Relaxed structures: PtCu2Al

In PtCu2Al, every Pt atom was replaced by Rh or Ag. Each began in the structure of PtCu2Al, and the atoms and the lattice relaxed within its symmetry.

PtCu2Al (Pmm2), relaxed in PBEsol (our DFT code):
{"group": "Pmm2", "cell": {"a": 2.772, "b": 3.501, "c": 5.323}, "sites": [["Al", "1d", 0.5, 0.5, 0.7374], ["Cu", "1a", 0, 0, 0.0011], ["Cu", "1d", 0.5, 0.5, 0.2157], ["Pt", "1a", 0, 0, 0.4979]]}

PtCu2Al (Pmm2), relaxed in optB88-vdW (VASP):
{"group": "Pmm2", "cell": {"a": 2.822, "b": 3.537, "c": 5.401}, "sites": [["Al", "1d", 0.5, 0.5, 0.7354], ["Cu", "1a", 0, 0, 0.0021], ["Cu", "1d", 0.5, 0.5, 0.2128], ["Pt", "1a", 0, 0, 0.5019]]}

PtCu2Al (Pmm2), relaxed in SCAN+rVV10 (VASP):
{"group": "Pmm2", "cell": {"a": 2.756, "b": 3.478, "c": 5.279}, "sites": [["Al", "1d", 0.5, 0.5, 0.7364], ["Cu", "1a", 0, 0, 0.0016], ["Cu", "1d", 0.5, 0.5, 0.2145], ["Pt", "1a", 0, 0, 0.4996]]}

PtCu2Al (Pmm2), relaxed in r2SCAN+rVV10 (our DFT code):
{"group": "Pmm2", "cell": {"a": 2.774, "b": 3.483, "c": 5.345}, "sites": [["Al", "1d", 0.5, 0.5, 0.7379], ["Cu", "1a", 0, 0, 0.001], ["Cu", "1d", 0.5, 0.5, 0.2151], ["Pt", "1a", 0, 0, 0.4983]]}

RhCu2Al (P4mm), relaxed in PBEsol (our DFT code):
{"group": "P4mm", "cell": {"a": 3.01, "c": 5.491}, "sites": [["Al", "1b", 0.5, 0.5, 0.736], ["Cu", "1a", 0, 0, 0.9988], ["Cu", "1b", 0.5, 0.5, 0.2197], ["Rh", "1a", 0, 0, 0.4976]]}

RhCu2Al (P4mm), relaxed in optB88-vdW (VASP):
{"group": "P4mm", "cell": {"a": 3.057, "c": 5.541}, "sites": [["Al", "1b", 0.5, 0.5, 0.7333], ["Cu", "1a", 0, 0, 0.9985], ["Cu", "1b", 0.5, 0.5, 0.2193], ["Rh", "1a", 0, 0, 0.5011]]}

RhCu2Al (P4mm), relaxed in SCAN+rVV10 (VASP):
{"group": "P4mm", "cell": {"a": 2.988, "c": 5.494}, "sites": [["Al", "1b", 0.5, 0.5, 0.7373], ["Cu", "1a", 0, 0, 0.9969], ["Cu", "1b", 0.5, 0.5, 0.2188], ["Rh", "1a", 0, 0, 0.4993]]}

RhCu2Al (P4mm), relaxed in r2SCAN+rVV10 (our DFT code):
{"group": "P4mm", "cell": {"a": 2.999, "c": 5.524}, "sites": [["Al", "1b", 0.5, 0.5, 0.7366], ["Cu", "1a", 0, 0, 0.9983], ["Cu", "1b", 0.5, 0.5, 0.2194], ["Rh", "1a", 0, 0, 0.4979]]}

AgCu2Al (Pmm2), relaxed in PBEsol (our DFT code):
{"group": "Pmm2", "cell": {"a": 2.966, "b": 3.074, "c": 5.907}, "sites": [["Ag", "1a", 0, 0, 0.5175], ["Al", "1d", 0.5, 0.5, 0.234], ["Cu", "1a", 0, 0, 0.0051], ["Cu", "1d", 0.5, 0.5, 0.7913]]}

AgCu2Al (Pmm2), relaxed in optB88-vdW (VASP):
{"group": "Pmm2", "cell": {"a": 2.995, "b": 3.138, "c": 5.999}, "sites": [["Ag", "1a", 0, 0, 0.5162], ["Al", "1d", 0.5, 0.5, 0.2324], ["Cu", "1a", 0, 0, 0.0069], ["Cu", "1d", 0.5, 0.5, 0.7922]]}
